Monoclinic HgZn4S3Te2 from first principles

The starting structure is that of ZnS (F-43m), with 1/5 of the Zn replaced by Hg and 2/5 of the S replaced by Te in one ordered arrangement.

HSE06: hybrid DFT (our DFT code), gave the structure
r2SCAN: meta-GGA DFT (our DFT code), relaxed for itself
r2SCAN+rVV10+SOC: meta-GGA DFT (our DFT code), at the HSE06 geometry

Computing times, on virtual CPUs of a shared AMD EPYC server
Method | k-points | One run
HSE06 (our DFT code) | 7×7×7 | 83 s on 12 CPUs
HSE06 (VASP) | 4×4×4 | not given
r2SCAN (our DFT code) | 7×7×7 | 3.9 min on 2 CPUs
r2SCAN+rVV10+SOC (our DFT code) | 7×7×7 | 2.2 min on 6 CPUs
HISS (our DFT code) | 4×4×4 | 2 min on 2 CPUs
One run is the wall time to compute the 10-atom cell from scratch, at fixed geometry with those k-points, plus any analysis of its bands, orbitals and charges, which differs between methods. Semilocal runs correct the energies, forces and stresses of HSE06 (VASP) and HISS (our DFT code) for a coarse k-mesh, and a single run's time leaves them out.

The formation energy's elemental references include the S8 molecule.

The crystal is monoclinic (Cm). Its primitive cell in extended XYZ format, in Å:
10
Lattice="0 -4.1154 0 -6.7448 2.0577 0.0012 -1.8378 2.0577 -8.77" pbc="T T T"
S -3.17 2.058 -6.926
S -0.559 -2.058 -1.166
S -6.158 0 -8.317
Zn -6.668 -2.058 -0.051
Zn -6.267 0 -3.263
Zn -5.491 2.058 -7.24
Zn -2.912 -2.058 -1.47
Te -6.648 2.058 -4.843
Te -3.663 0 -2.896
Hg -2.605 0 -5.478

Hg has 2 S at 2.58 and 2 Te at 2.77 to 2.79 Å.

At 0 K, PBEsol in our DFT code finds no imaginary vibration at the zone centre.

Property | HSE06 | r2SCAN | r2SCAN+rVV10+SOC
Band gap (eV) | 1.56 | 1.11 | 0.97
Formation energy (eV/atom) | −0.676 | −0.661 | n/a
Volume per atom (Å³) | 24.34 | 24.01 | n/a
Harmonic-mean electron mass (m_e) | n/a | 0.133 | n/a
Harmonic-mean hole mass (m_e) | n/a | 0.27 | n/a

In HSE06 the gap is direct; the valence edge is mainly Te p.